Relaxed structures: Li2ZnSi3

In Li2ZnSi3, one Si atom in 12 (next to 3 Li and 4 Si) was replaced by Al, As or In. All runs used one cell of 24 atoms, in which the atoms and the lattice relaxed.

Al substituting for Si (next to 3 Li and 4 Si) in Li2ZnSi3 (Cm), 1 in 12, relaxed in PBE (VASP):
24
Lattice="4.0764 0.0008 6.6189 -4.0764 0.0008 6.6189 4.0764 -7.053 -0.0008" pbc="T T T"
Si -0.005 -2.353 2.939
Si 2.038 -5.878 2.953
Zn 2.038 -3.506 3.609
Zn 0.017 -0.008 3.623
Li 0.019 -4.724 4.715
Li 4.058 -4.724 4.715
Li 2.038 -1.157 4.725
Li -2.038 -1.138 4.721
Si 2.038 -3.473 6.193
Si 0.037 -0.032 6.214
Al 2.038 -5.872 7.035
Si 6.115 -5.901 7.085
Si 0.022 -2.346 7.087
Si 4.054 -2.346 7.087
Li 0.018 -4.715 8.509
Li 4.058 -4.715 8.509
Li 2.038 -1.175 8.518
Li -2.038 -1.149 8.508
Si 2.038 -5.867 9.6
Si 0.005 -2.353 9.558
Zn -0.017 -0.007 10.242
Zn 2.038 -3.523 10.266
Si 2.038 -3.516 12.841
Si -0.037 -0.032 12.833

As substituting for Si (next to 3 Li and 4 Si) in Li2ZnSi3 (Cm), 1 in 12, relaxed in PBE (VASP):
24
Lattice="4.1019 0.0013 6.5576 -4.1019 0.0013 6.5576 4.1019 -7.1085 -0.0014" pbc="T T T"
Si -0.003 -2.37 2.938
Si 2.051 -5.927 2.965
Zn 2.051 -3.556 3.566
Zn 0.001 -0.002 3.58
Li 2.051 -1.199 4.482
Li 0.026 -4.745 4.693
Li 4.076 -4.745 4.693
Li -2.051 -1.164 4.693
Si 2.051 -3.399 6.137
Si 0.143 -0.073 6.145
As 2.051 -5.91 6.96
Si 0.022 -2.362 7.044
Si 4.08 -2.362 7.044
Si 6.153 -5.936 7.06
Li 0.007 -4.739 8.442
Li 4.095 -4.739 8.442
Li -2.051 -1.173 8.364
Li 2.051 -1.183 8.434
Si 2.051 -5.918 9.548
Si 0.003 -2.369 9.496
Zn -0.001 -0.001 10.137
Zn 2.051 -3.551 10.171
Si 2.051 -3.556 12.749
Si -0.143 -0.072 12.703

In substituting for Si (next to 3 Li and 4 Si) in Li2ZnSi3 (Cm), 1 in 12, relaxed in PBE (VASP):
24
Lattice="4.1031 -0.0052 6.6654 -4.1031 -0.0052 6.6654 4.1031 -7.1107 0.0057" pbc="T T T"
Si 2.052 -5.934 2.975
Si -0.01 -2.375 2.95
Zn 2.052 -3.537 3.599
Zn 0.011 -0.018 3.642
Li 2.052 -1.181 4.664
Li 0.031 -4.766 4.777
Li 4.072 -4.766 4.777
Li -2.052 -1.142 4.778
Si 2.052 -3.41 6.188
Si 0.116 -0.093 6.223
Si 6.155 -5.969 7.141
In 2.052 -5.916 7.062
Si 0.033 -2.372 7.143
Si 4.07 -2.372 7.143
Li 0.021 -4.761 8.619
Li 4.082 -4.761 8.619
Li -2.052 -1.158 8.572
Li 2.052 -1.195 8.581
Si 0.01 -2.38 9.616
Si 2.052 -5.917 9.778
Zn -0.011 -0.023 10.307
Zn 2.052 -3.548 10.369
Si -0.116 -0.098 12.888
Si 2.052 -3.553 12.95
